Pb6Hg2S3Se5 (Pm)

Pb6Hg2S3Se5 was modelled from Pb6Cd2S3Se5 (Pm; itself made from Pb3CdSe4 by substitution) by replacing Cd by Hg.

Method
We optimised the atoms and lattice with plane-wave r2SCAN in VASP, keeping the symmetry. We then ran the hybrid HSE06@PBE (GPAW) on the result. For comparison we relaxed it with PBEsol (VASP).

Computing times, on virtual CPUs of a shared Intel Xeon server
Method | k-points | One run
r2SCAN (VASP) | 4×6×2 | not given
r2SCAN (GPAW) | 4×6×2 | 14 min on 8 CPUs
PBEsol (VASP) | 4×6×2 | not given
GLLB-SC (GPAW) | 4×6×2 | 2.5 min on 8 CPUs
HSE06@PBE (GPAW) | 2×3×1 | 2.3 min on 4 CPUs
One run is the wall time to compute the 16-atom cell from scratch, at fixed geometry with those k-points, plus any analysis of its bands, orbitals and charges, which differs between methods.

Spin-orbit coupling is left out of the properties listed below, though the crystal holds Hg and Pb. The formation energy's elemental references include the S8 molecule.

Structure
The crystal is monoclinic (Pm). Its primitive cell in extended XYZ format, in Å:
16
Lattice="7.5441 0 -0.4735 0 4.356 0 -3.4056 0 14.0816" pbc="T T T"
S 4.689 0 8.414
S 2.361 0 11.977
S 1.786 0 1.599
Se -0.543 0 5.239
Se 0.902 2.178 8.643
Se -1.55 2.178 12.259
Se 5.684 2.178 1.34
Se 3.246 2.178 4.975
Hg -3.401 0 14.065
Hg 0.38 2.178 13.822
Pb 4.6 0 3.104
Pb 2.116 0 6.838
Pb -0.53 0 10.457
Pb 0.866 2.178 3.294
Pb 5.806 2.178 6.626
Pb 3.287 2.178 10.294

Stability
At 0 K, the machine-learned potential PET-OMAD-S finds no imaginary vibration in a supercell of 32 atoms.

Properties
Method | Band gap (eV) | Formation energy (eV/atom) | Volume per atom (Å³) | Harmonic-mean electron mass (m_e)
r2SCAN | 1.16 | −0.545 | 28.48 | 0.202
HSE06@PBE | 1.43 | n/a | n/a | n/a
PBEsol | 0.72 | −0.422 | 26.99 | n/a

In r2SCAN the gap is nearly direct; the valence edge is mainly Se p, S p and Pb s; the conduction edge is mainly Pb p and Hg s.